Relaxed structures: WReS3Te

Shear strain was applied to WReS3Te between [0001] and [1-100]. The strain is the decrease of the right angle between them, in hundredths of a radian. Indices refer to the conventional cell of the ordered crystal (P3m1). Only the atoms relaxed in the strained cells.

WReS3Te (P3m1), relaxed in optB86b-vdW (VASP):
{"group": "P3m1", "cell": {"a": 3.195, "c": 13.1}, "sites": [["Re", "1c", "2/3", "1/3", 0.2748], ["S", "1b", "1/3", "2/3", 0.3876], ["S", "1c", "2/3", "1/3", 0.6218], ["S", "1c", "2/3", "1/3", 0.8615], ["Te", "1b", "1/3", "2/3", 0.1127], ["W", "1b", "1/3", "2/3", 0.7416]]}

WReS3Te (P3m1), relaxed in BEEF-vdW (VASP):
{"group": "P3m1", "cell": {"a": 3.22, "c": 13.832}, "sites": [["Re", "1c", "2/3", "1/3", 0.2717], ["S", "1b", "1/3", "2/3", 0.3778], ["S", "1c", "2/3", "1/3", 0.6309], ["S", "1c", "2/3", "1/3", 0.8573], ["Te", "1b", "1/3", "2/3", 0.1182], ["W", "1b", "1/3", "2/3", 0.7441]]}

WReS3Te (P3m1), relaxed in r2SCAN+rVV10 (VASP):
{"group": "P3m1", "cell": {"a": 3.201, "c": 13.148}, "sites": [["Re", "1c", "2/3", "1/3", 0.275], ["S", "1b", "1/3", "2/3", 0.3859], ["S", "1c", "2/3", "1/3", 0.6228], ["S", "1c", "2/3", "1/3", 0.8595], ["Te", "1b", "1/3", "2/3", 0.1157], ["W", "1b", "1/3", "2/3", 0.7411]]}

WReS3Te (P3m1), relaxed in optB88-vdW (CP2K):
{"group": "P3m1", "cell": {"a": 3.237, "c": 13.176}, "sites": [["Re", "1c", "2/3", "1/3", 0.2776], ["S", "1b", "1/3", "2/3", 0.3879], ["S", "1c", "2/3", "1/3", 0.6213], ["S", "1c", "2/3", "1/3", 0.8582], ["Te", "1b", "1/3", "2/3", 0.1152], ["W", "1b", "1/3", "2/3", 0.7398]]}

WReS3Te (P3m1), +1.12% shear strain between [0001] and [1-100], relaxed in r2SCAN+D3(BJ) (our DFT code):
{"group": "Cm", "cell": {"a": 5.534, "b": 3.195, "c": 13.06, "beta": 90.64}, "sites": [["Re", "2a", 0.3341, 0, 0.2751], ["S", "2a", 0.1702, 0.5, 0.3861], ["S", "2a", 0.3299, 0, 0.6223], ["S", "2a", 0.3359, 0, 0.8602], ["Te", "2a", 0.1636, 0.5, 0.1151], ["W", "2a", 0.1663, 0.5, 0.7412]]}

WReS3Te (P3m1), +1.12% shear strain between [0001] and [1-100], relaxed in rVV10 (our DFT code):
{"group": "Cm", "cell": {"a": 5.623, "b": 3.246, "c": 13.178, "beta": 90.64}, "sites": [["Re", "2a", 0.3343, 0, 0.2761], ["S", "2a", 0.1705, 0.5, 0.3881], ["S", "2a", 0.3296, 0, 0.621], ["S", "2a", 0.3357, 0, 0.8602], ["Te", "2a", 0.1638, 0.5, 0.114], ["W", "2a", 0.166, 0.5, 0.7406]]}

WReS3Te (P3m1), +1.12% shear strain between [0001] and [1-100], relaxed in optB86b-vdW (VASP):
{"group": "Cm", "cell": {"a": 5.535, "b": 3.195, "c": 13.099, "beta": 90.64}, "sites": [["Re", "2a", 0.3337, 0, 0.2748], ["S", "2a", 0.17, 0.5, 0.3876], ["S", "2a", 0.3302, 0, 0.6218], ["S", "2a", 0.3363, 0, 0.8615], ["Te", "2a", 0.1632, 0.5, 0.1127], ["W", "2a", 0.1666, 0.5, 0.7416]]}

WReS3Te (P3m1), +1.12% shear strain between [0001] and [1-100], relaxed in BEEF-vdW (VASP):
{"group": "Cm", "cell": {"a": 5.578, "b": 3.22, "c": 13.833, "beta": 90.64}, "sites": [["Re", "2a", 0.3347, 0, 0.2722], ["S", "2a", 0.171, 0.5, 0.3783], ["S", "2a", 0.3293, 0, 0.6304], ["S", "2a", 0.3355, 0, 0.8568], ["Te", "2a", 0.1639, 0.5, 0.1187], ["W", "2a", 0.1657, 0.5, 0.7436]]}

WReS3Te (P3m1), +1.12% shear strain between [0001] and [1-100], relaxed in HSE06+D3(BJ) (our DFT code):
{"group": "Cm", "cell": {"a": 5.429, "b": 3.134, "c": 12.576, "beta": 90.64}, "sites": [["Re", "2a", 0.3337, 0, 0.2747], ["S", "2a", 0.1698, 0.5, 0.3908], ["S", "2a", 0.3302, 0, 0.6182], ["S", "2a", 0.3362, 0, 0.8659], ["Te", "2a", 0.1635, 0.5, 0.1083], ["W", "2a", 0.1666, 0.5, 0.7421]]}

WReS3Te (P3m1), +1.12% shear strain between [0001] and [1-100], relaxed in optB88-vdW (CP2K):
{"group": "Cm", "cell": {"a": 5.606, "b": 3.237, "c": 13.174, "beta": 90.64}, "sites": [["Re", "2a", 0.3333, 0, 0.2776], ["S", "2a", 0.1695, 0.5, 0.388], ["S", "2a", 0.3307, 0, 0.6212], ["S", "2a", 0.3367, 0, 0.8582], ["Te", "2a", 0.1628, 0.5, 0.1152], ["W", "2a", 0.167, 0.5, 0.7397]]}

WReS3Te (P3m1), +2.25% shear strain between [0001] and [1-100], relaxed in r2SCAN+D3(BJ) (our DFT code):
{"group": "Cm", "cell": {"a": 5.534, "b": 3.195, "c": 13.061, "beta": 91.29}, "sites": [["Re", "2a", 0.3356, 0, 0.275], ["S", "2a", 0.1746, 0.5, 0.3861], ["S", "2a", 0.3256, 0, 0.6223], ["S", "2a", 0.3378, 0, 0.8602], ["Te", "2a", 0.1613, 0.5, 0.1151], ["W", "2a", 0.1651, 0.5, 0.7412]]}

WReS3Te (P3m1), +2.25% shear strain between [0001] and [1-100], relaxed in rVV10 (our DFT code):
{"group": "Cm", "cell": {"a": 5.623, "b": 3.246, "c": 13.179, "beta": 91.29}, "sites": [["Re", "2a", 0.3364, 0, 0.2761], ["S", "2a", 0.1754, 0.5, 0.3881], ["S", "2a", 0.3249, 0, 0.6211], ["S", "2a", 0.337, 0, 0.8602], ["Te", "2a", 0.162, 0.5, 0.114], ["W", "2a", 0.1643, 0.5, 0.7406]]}

WReS3Te (P3m1), +2.25% shear strain between [0001] and [1-100], relaxed in optB86b-vdW (VASP):
{"group": "Cm", "cell": {"a": 5.535, "b": 3.195, "c": 13.099, "beta": 91.29}, "sites": [["Re", "2a", 0.3351, 0, 0.2748], ["S", "2a", 0.1742, 0.5, 0.3876], ["S", "2a", 0.3261, 0, 0.6218], ["S", "2a", 0.3384, 0, 0.8615], ["Te", "2a", 0.1607, 0.5, 0.1127], ["W", "2a", 0.1656, 0.5, 0.7416]]}

WReS3Te (P3m1), +2.25% shear strain between [0001] and [1-100], relaxed in BEEF-vdW (VASP):
{"group": "Cm", "cell": {"a": 5.578, "b": 3.22, "c": 13.834, "beta": 91.29}, "sites": [["Re", "2a", 0.3358, 0, 0.2722], ["S", "2a", 0.175, 0.5, 0.3783], ["S", "2a", 0.3254, 0, 0.6304], ["S", "2a", 0.3379, 0, 0.8568], ["Te", "2a", 0.1609, 0.5, 0.1187], ["W", "2a", 0.165, 0.5, 0.7436]]}

WReS3Te (P3m1), +2.25% shear strain between [0001] and [1-100], relaxed in HSE06+D3(BJ) (our DFT code):
{"group": "Cm", "cell": {"a": 5.429, "b": 3.134, "c": 12.577, "beta": 91.29}, "sites": [["Re", "2a", 0.3349, 0, 0.2747], ["S", "2a", 0.1739, 0.5, 0.3908], ["S", "2a", 0.3262, 0, 0.6182], ["S", "2a", 0.3383, 0, 0.8659], ["Te", "2a", 0.1611, 0.5, 0.1083], ["W", "2a", 0.1657, 0.5, 0.7421]]}

WReS3Te (P3m1), +2.25% shear strain between [0001] and [1-100], relaxed in optB88-vdW (CP2K):
{"group": "Cm", "cell": {"a": 5.607, "b": 3.237, "c": 13.175, "beta": 91.29}, "sites": [["Re", "2a", 0.3339, 0, 0.2776], ["S", "2a", 0.1729, 0.5, 0.388], ["S", "2a", 0.3274, 0, 0.6212], ["S", "2a", 0.3394, 0, 0.8582], ["Te", "2a", 0.1595, 0.5, 0.1152], ["W", "2a", 0.1668, 0.5, 0.7397]]}

WReS3Te (P3m1), +3.38% shear strain between [0001] and [1-100], relaxed in r2SCAN+D3(BJ) (our DFT code):
{"group": "Cm", "cell": {"a": 5.535, "b": 3.195, "c": 13.062, "beta": 91.94}, "sites": [["Re", "2a", 0.3383, 0, 0.275], ["S", "2a", 0.1801, 0.5, 0.386], ["S", "2a", 0.3202, 0, 0.6224], ["S", "2a", 0.3385, 0, 0.8603], ["Te", "2a", 0.1601, 0.5, 0.115], ["W", "2a", 0.1628, 0.5, 0.7413]]}

WReS3Te (P3m1), +3.38% shear strain between [0001] and [1-100], relaxed in rVV10 (our DFT code):
{"group": "Cm", "cell": {"a": 5.624, "b": 3.246, "c": 13.18, "beta": 91.94}, "sites": [["Re", "2a", 0.3399, 0, 0.276], ["S", "2a", 0.1819, 0.5, 0.388], ["S", "2a", 0.3185, 0, 0.6211], ["S", "2a", 0.3369, 0, 0.8603], ["Te", "2a", 0.1616, 0.5, 0.1139], ["W", "2a", 0.1611, 0.5, 0.7407]]}

WReS3Te (P3m1), +3.38% shear strain between [0001] and [1-100], relaxed in optB86b-vdW (VASP):
{"group": "Cm", "cell": {"a": 5.535, "b": 3.195, "c": 13.1, "beta": 91.94}, "sites": [["Re", "2a", 0.3376, 0, 0.2747], ["S", "2a", 0.1797, 0.5, 0.3876], ["S", "2a", 0.3208, 0, 0.6219], ["S", "2a", 0.3393, 0, 0.8616], ["Te", "2a", 0.1593, 0.5, 0.1126], ["W", "2a", 0.1634, 0.5, 0.7417]]}

WReS3Te (P3m1), +3.38% shear strain between [0001] and [1-100], relaxed in BEEF-vdW (VASP):
{"group": "Cm", "cell": {"a": 5.578, "b": 3.22, "c": 13.835, "beta": 91.94}, "sites": [["Re", "2a", 0.3374, 0, 0.2722], ["S", "2a", 0.1795, 0.5, 0.3783], ["S", "2a", 0.3211, 0, 0.6304], ["S", "2a", 0.3398, 0, 0.8569], ["Te", "2a", 0.1583, 0.5, 0.1187], ["W", "2a", 0.1638, 0.5, 0.7436]]}

WReS3Te (P3m1), +3.38% shear strain between [0001] and [1-100], relaxed in r2SCAN+rVV10 (VASP):
{"group": "Cm", "cell": {"a": 5.546, "b": 3.201, "c": 13.151, "beta": 91.94}, "sites": [["Re", "2a", 0.336, 0, 0.2751], ["S", "2a", 0.1779, 0.5, 0.3859], ["S", "2a", 0.3225, 0, 0.6228], ["S", "2a", 0.3407, 0, 0.8594], ["Te", "2a", 0.1578, 0.5, 0.1157], ["W", "2a", 0.165, 0.5, 0.7411]]}

WReS3Te (P3m1), +3.38% shear strain between [0001] and [1-100], relaxed in HSE06+D3(BJ) (our DFT code):
{"group": "Cm", "cell": {"a": 5.429, "b": 3.134, "c": 12.578, "beta": 91.94}, "sites": [["Re", "2a", 0.3371, 0, 0.2746], ["S", "2a", 0.179, 0.5, 0.3907], ["S", "2a", 0.3211, 0, 0.6183], ["S", "2a", 0.3394, 0, 0.866], ["Te", "2a", 0.1597, 0.5, 0.1083], ["W", "2a", 0.1637, 0.5, 0.7421]]}

WReS3Te (P3m1), +3.38% shear strain between [0001] and [1-100], relaxed in optB88-vdW (CP2K):
{"group": "Cm", "cell": {"a": 5.607, "b": 3.237, "c": 13.176, "beta": 91.94}, "sites": [["Re", "2a", 0.3357, 0, 0.2776], ["S", "2a", 0.1776, 0.5, 0.388], ["S", "2a", 0.3229, 0, 0.6212], ["S", "2a", 0.3411, 0, 0.8582], ["Te", "2a", 0.1574, 0.5, 0.1152], ["W", "2a", 0.1654, 0.5, 0.7397]]}
